Computed properties of NbPdGe (I4/mmm)

This crystal was modelled from NbNiGe (I4/mmm) by replacing Ni by Pd.

Method
The geometry is from r2SCAN (500 eV cutoff) under symmetry constraints. Values from PBEsol follow a separate relaxation.

Computing times, on virtual CPUs of a shared AMD EPYC server
Method | k-points | One run
r2SCAN | 11×11×11 | 61 s on 1 CPU
PBEsol | 11×11×11 | 56 s on 1 CPU
r2SCAN+rVV10 | 11×11×11 | 59 s on 1 CPU
HSE06 | 9×9×9 | 41 s on 8 CPUs
PBEsol+DMFT (w2dynamics) | 10×10×10 | not given
One run is the wall time to compute the 6-atom cell from scratch, at fixed geometry with those k-points, plus any analysis of its bands, orbitals and charges, which differs between methods. DMFT's k-points and times are for primitive cells, which can have fewer atoms, and one run covers its bands and all the iterations of its loop.

The plasma energy is the unscreened one, from the bands' slopes on the Fermi surface, which was sampled on a fine grid of its own, and not on the k-mesh. It is not the plasmon's energy, which is shifted by transitions between bands. Among metals that have been measured, Drude fits to optical data mostly come within 10% of such values for simple and noble metals. They are up to about 40% lower for transition metals and their compounds, and lower still for strongly correlated ones. The mean over directions is a root mean square. The resistivity is only the part that phonons cause in a perfect, ordered crystal, by the Boltzmann equation with harmonic phonons and no thermal expansion. In tests, half of 74 compounds measured 1.1 to 2 times r2SCAN's value, or 1.2 to 2.1 times PBEsol's, in part from their defects. A quarter measured more, carbides often several times as much, and a few about a third less than was computed. The mean over directions is the inverse of the mean conductivity, and is near a polycrystal's value.

Structure
The crystal is tetragonal (I4/mmm). Its primitive cell in JSON:
{"lattice_angstrom": [[-3.7724, 0.0, 0.0], [0.0, 3.7724, 0.0], [1.8862, -1.8862, -6.7499]], "species": ["Pd", "Pd", "Ge", "Ge", "Nb", "Nb"], "fractional": [[0.0, 0.5, 0.0], [0.5, 0.0, 0.0], [0.6319, 0.6319, 0.2638], [0.3681, 0.3681, 0.7362], [0.8249, 0.8249, 0.6499], [0.1751, 0.1751, 0.3501]]}

Properties
Property | Method and value
Formation energy (eV/atom) | r2SCAN gives −0.443, PBEsol gives −0.483
Volume per atom (Å³) | r2SCAN gives 16.01, PBEsol gives 15.71
Resistivity from phonons at 300 K (mean over directions), in μΩ cm | PBEsol gives 52.6
Drude plasma energy (mean over directions), in eV | r2SCAN gives 2.71, PBEsol gives 2.66

It has no band gap in r2SCAN, and the states at the Fermi level are mainly Nb d and Pd d. It has none in HSE06 either. Dynamical mean-field theory (PBEsol+DMFT in w2dynamics; U = 3 eV and J = 0.48 eV on Nb d; U = 5.1 eV and J = 0.7 eV on Pd d) describes the paramagnet at 600 K. Such results depend on U and J. The paramagnet is a Fermi liquid. It has a mass enhancement of 1.1 and no large unscreened d moment.

Stability
At 0 K, r2SCAN finds an imaginary vibration in a supercell of 384 atoms, which may only come from too few k-points, though PBEsol finds no imaginary vibration in a supercell of 384 atoms.